Relaxed structures: WO3

The amount of In in WO3 was varied, by putting it in place of one W atom in cells of 32 and 16 atoms. In each cell the atoms and the lattice relaxed.

WO3 (P4/ncc), relaxed in r2SCAN (our DFT code):
{"group": "P4/ncc", "origin": 2, "cell": {"a": 5.22, "c": 7.946}, "sites": [["O", "4c", 0.25, 0.25, 0.4952], ["O", "8f", 0.0445, 0.5445, 0.75], ["W", "4c", 0.25, 0.25, 0.214]]}

WO3 (P4/ncc), relaxed in LDA (our DFT code):
{"group": "P4/ncc", "origin": 2, "cell": {"a": 5.183, "c": 7.767}, "sites": [["O", "4c", 0.25, 0.25, 0.4917], ["O", "8f", 0.051, 0.551, 0.75], ["W", "4c", 0.25, 0.25, 0.2177]]}

WO3 (P4/ncc), relaxed in vdW-DF2 (VASP):
{"group": "P4/ncc", "origin": 2, "cell": {"a": 5.352, "c": 8.089}, "sites": [["O", "4c", 0.25, 0.25, 0.4957], ["O", "8f", 0.0438, 0.5438, 0.75], ["W", "4c", 0.25, 0.25, 0.2165]]}

WO3 (P4/ncc), relaxed in r2SCAN+SOC (our DFT code):
{"group": "P4/ncc", "origin": 2, "cell": {"a": 5.22, "c": 7.936}, "sites": [["O", "4c", 0.25, 0.25, 0.4951], ["O", "8f", 0.0444, 0.5444, 0.75], ["W", "4c", 0.25, 0.25, 0.2145]]}

In substituting for W in WO3 (P4/ncc), 12.5% In, relaxed in r2SCAN (our DFT code):
{"group": "I4", "cell": {"a": 7.629, "c": 15.802}, "sites": [["In", "2a", 0, 0, 0.1349], ["O", "2a", 0, 0, 0.2687], ["O", "2a", 0, 0, 0.5031], ["O", "2a", 0, 0, 0.7454], ["O", "2a", 0, 0, 0.9941], ["O", "4b", 0, 0.5, 0.251], ["O", "4b", 0, 0.5, 0.4957], ["O", "8c", 0, 0.7505, 0.8711], ["O", "8c", 0, 0.7468, 0.381], ["O", "8c", 0.0015, 0.7518, 0.6209], ["O", "8c", 0.0018, 0.7318, 0.1326], ["W", "2a", 0, 0, 0.3822], ["W", "2a", 0, 0, 0.6325], ["W", "2a", 0, 0, 0.8841], ["W", "4b", 0, 0.5, 0.1078], ["W", "4b", 0, 0.5, 0.3617]]}

In substituting for W in WO3 (P4/ncc), 12.5% In, relaxed in PBEsol (VASP):
{"group": "I4", "cell": {"a": 7.671, "c": 15.656}, "sites": [["In", "2a", 0, 0, 0.1312], ["O", "2a", 0, 0, 0.2666], ["O", "2a", 0, 0, 0.5045], ["O", "2a", 0, 0, 0.7469], ["O", "2a", 0, 0, 0.9923], ["O", "4b", 0, 0.5, 0.2501], ["O", "4b", 0, 0.5, 0.4962], ["O", "8c", 0, 0.2502, 0.8704], ["O", "8c", 0, 0.2527, 0.381], ["O", "8c", 0.0001, 0.2487, 0.6228], ["O", "8c", 0.0001, 0.2664, 0.1317], ["W", "2a", 0, 0, 0.3807], ["W", "2a", 0, 0, 0.6298], ["W", "2a", 0, 0, 0.8796], ["W", "4b", 0, 0.5, 0.1119], ["W", "4b", 0, 0.5, 0.3644]]}

In substituting for W in WO3 (P4/ncc), 12.5% In, relaxed in LDA (our DFT code):
{"group": "I4", "cell": {"a": 7.6, "c": 15.518}, "sites": [["In", "2a", 0, 0, 0.1317], ["O", "2a", 0, 0, 0.2666], ["O", "2a", 0, 0, 0.5046], ["O", "2a", 0, 0, 0.7475], ["O", "2a", 0, 0, 0.9934], ["O", "4b", 0, 0.5, 0.2493], ["O", "4b", 0, 0.5, 0.4956], ["O", "8c", 0, 0.7499, 0.8705], ["O", "8c", 0, 0.7472, 0.3809], ["O", "8c", 0.0003, 0.7513, 0.6226], ["O", "8c", 0.0004, 0.7336, 0.1323], ["W", "2a", 0, 0, 0.381], ["W", "2a", 0, 0, 0.6304], ["W", "2a", 0, 0, 0.8806], ["W", "4b", 0, 0.5, 0.1111], ["W", "4b", 0, 0.5, 0.3636]]}

In substituting for W in WO3 (P4/ncc), 12.5% In, relaxed in vdW-DF2 (VASP):
{"group": "I4", "cell": {"a": 7.815, "c": 16.103}, "sites": [["In", "2a", 0, 0, 0.134], ["O", "2a", 0, 0, 0.2682], ["O", "2a", 0, 0, 0.5034], ["O", "2a", 0, 0, 0.7456], ["O", "2a", 0, 0, 0.9931], ["O", "4b", 0, 0.5, 0.2512], ["O", "4b", 0, 0.5, 0.4964], ["O", "8c", 0, 0.7503, 0.8709], ["O", "8c", 0, 0.7469, 0.3811], ["O", "8c", 0.0027, 0.7516, 0.6219], ["O", "8c", 0.0032, 0.7327, 0.1312], ["W", "2a", 0, 0, 0.3816], ["W", "2a", 0, 0, 0.6315], ["W", "2a", 0, 0, 0.8824], ["W", "4b", 0, 0.5, 0.1095], ["W", "4b", 0, 0.5, 0.3629]]}

In substituting for W in WO3 (P4/ncc), 12.5% In, relaxed in r2SCAN+SOC (our DFT code):
{"group": "I4", "cell": {"a": 7.629, "c": 15.789}, "sites": [["In", "2a", 0, 0, 0.1347], ["O", "2a", 0, 0, 0.2686], ["O", "2a", 0, 0, 0.5031], ["O", "2a", 0, 0, 0.7454], ["O", "2a", 0, 0, 0.994], ["O", "4b", 0, 0.5, 0.251], ["O", "4b", 0, 0.5, 0.4957], ["O", "8c", 0, 0.7505, 0.871], ["O", "8c", 0, 0.7468, 0.381], ["O", "8c", 0.0012, 0.7517, 0.621], ["O", "8c", 0.0014, 0.7318, 0.1326], ["W", "2a", 0, 0, 0.3822], ["W", "2a", 0, 0, 0.6324], ["W", "2a", 0, 0, 0.8839], ["W", "4b", 0, 0.5, 0.108], ["W", "4b", 0, 0.5, 0.3619]]}

In substituting for W in WO3 (P4/ncc), 25% In, relaxed in r2SCAN (our DFT code) (doubtful: the cells may differ in a second way, such as a distortion that only some of them made, so their differences needn't come from the stated change):
16
Lattice="5.1903 0 0 0 5.1903 0 0 0 7.7534" pbc="T T T"
O 0 2.595 0.026
W 0 2.595 1.778
O 4.703 0.707 1.946
O 1.888 2.108 1.946
O 3.302 3.083 1.946
O 0.487 4.484 1.946
In 2.595 0 2.003
O 0 2.595 3.816
O 2.595 0 4.02
W 0 2.595 5.617
O 4.223 1.01 5.846
O 1.585 1.627 5.846
O 3.605 3.563 5.846
O 0.968 4.181 5.846
W 2.595 0 5.881
O 2.595 0 7.72

In substituting for W in WO3 (P4/ncc), 25% In, relaxed in PBEsol (VASP) (doubtful: the cells may differ in a second way, such as a distortion that only some of them made, so their differences needn't come from the stated change):
16
Lattice="5.2149 0 0 0 5.2149 0 0 0 7.7471" pbc="T T T"
O 0 2.607 0
W 0 2.607 1.8
O 4.702 0.74 1.949
O 1.867 2.095 1.949
O 3.348 3.12 1.949
O 0.513 4.475 1.949
In 2.607 0 1.988
O 0 2.607 3.828
O 2.607 0 4.004
W 0 2.607 5.661
O 4.243 1.005 5.833
O 1.602 1.636 5.833
O 3.612 3.579 5.833
O 0.972 4.21 5.833
W 2.607 0 5.862
O 2.607 0 7.706

In substituting for W in WO3 (P4/ncc), 25% In, relaxed in LDA (our DFT code) (doubtful: the cells may differ in a second way, such as a distortion that only some of them made, so their differences needn't come from the stated change):
16
Lattice="5.1361 0 0 0 5.1361 0 0 0 7.6586" pbc="T T T"
O 0 2.568 0.014
W 0 2.568 1.794
O 4.668 0.68 1.916
O 1.888 2.1 1.916
O 3.248 3.037 1.916
O 0.469 4.456 1.916
In 2.568 0 1.968
O 0 2.568 3.765
O 2.568 0 3.954
W 0 2.568 5.598
W 2.568 0 5.798
O 4.212 0.961 5.771
O 1.607 1.644 5.771
O 3.529 3.492 5.771
O 0.924 4.175 5.771
O 2.568 0 7.628

In substituting for W in WO3 (P4/ncc), 25% In, relaxed in vdW-DF2 (VASP) (doubtful: the cells may differ in a second way, such as a distortion that only some of them made, so their differences needn't come from the stated change):
16
Lattice="5.3954 0 0 0 5.3954 0 0 0 8.0082" pbc="T T T"
W 0 2.698 1.787
O 4.748 0.882 2.031
O 1.816 2.051 2.031
O 3.58 3.345 2.031
O 0.647 4.513 2.031
In 2.698 0 2.072
O 0 2.698 3.996
O 2.698 0 4.172
W 0 2.698 5.816
O 4.319 1.105 6.025
O 1.593 1.621 6.025
O 3.803 3.775 6.025
O 1.077 4.29 6.025
W 2.698 0 6.083
O 2.698 0 7.952
O 0 2.698 7.972

In substituting for W in WO3 (P4/ncc), 25% In, relaxed in r2SCAN+SOC (our DFT code) (doubtful: the cells may differ in a second way, such as a distortion that only some of them made, so their differences needn't come from the stated change):
16
Lattice="5.1902 0 0 0 5.1902 0 0 0 7.7509" pbc="T T T"
O 0 2.595 0.026
W 0 2.595 1.78
O 4.703 0.707 1.945
O 1.888 2.108 1.945
O 3.302 3.082 1.945
O 0.487 4.483 1.945
In 2.595 0 2.001
O 0 2.595 3.814
O 2.595 0 4.018
W 0 2.595 5.618
O 4.222 1.01 5.843
O 1.585 1.627 5.843
O 3.605 3.563 5.843
O 0.968 4.18 5.843
W 2.595 0 5.878
O 2.595 0 7.716

In substituting for W in WO3 (P4/ncc), 25% In, relaxed in HSE06 (VASP) (doubtful: the cells may differ in a second way, such as a distortion that only some of them made, so their differences needn't come from the stated change):
16
Lattice="5.1813 0 0 0 5.1813 0 0 0 7.7053" pbc="T T T"
O 0 2.591 0.058
W 0 2.591 1.809
O 4.741 0.627 1.926
O 1.964 2.151 1.926
O 3.217 3.031 1.926
O 0.44 4.555 1.926
In 2.591 0 1.982
O 0 2.591 3.768
O 2.591 0 3.986
W 0 2.591 5.604
W 2.591 0 5.835
O 4.209 1.022 5.807
O 1.569 1.619 5.807
O 3.612 3.563 5.807
O 0.972 4.16 5.807
O 2.591 0 7.667
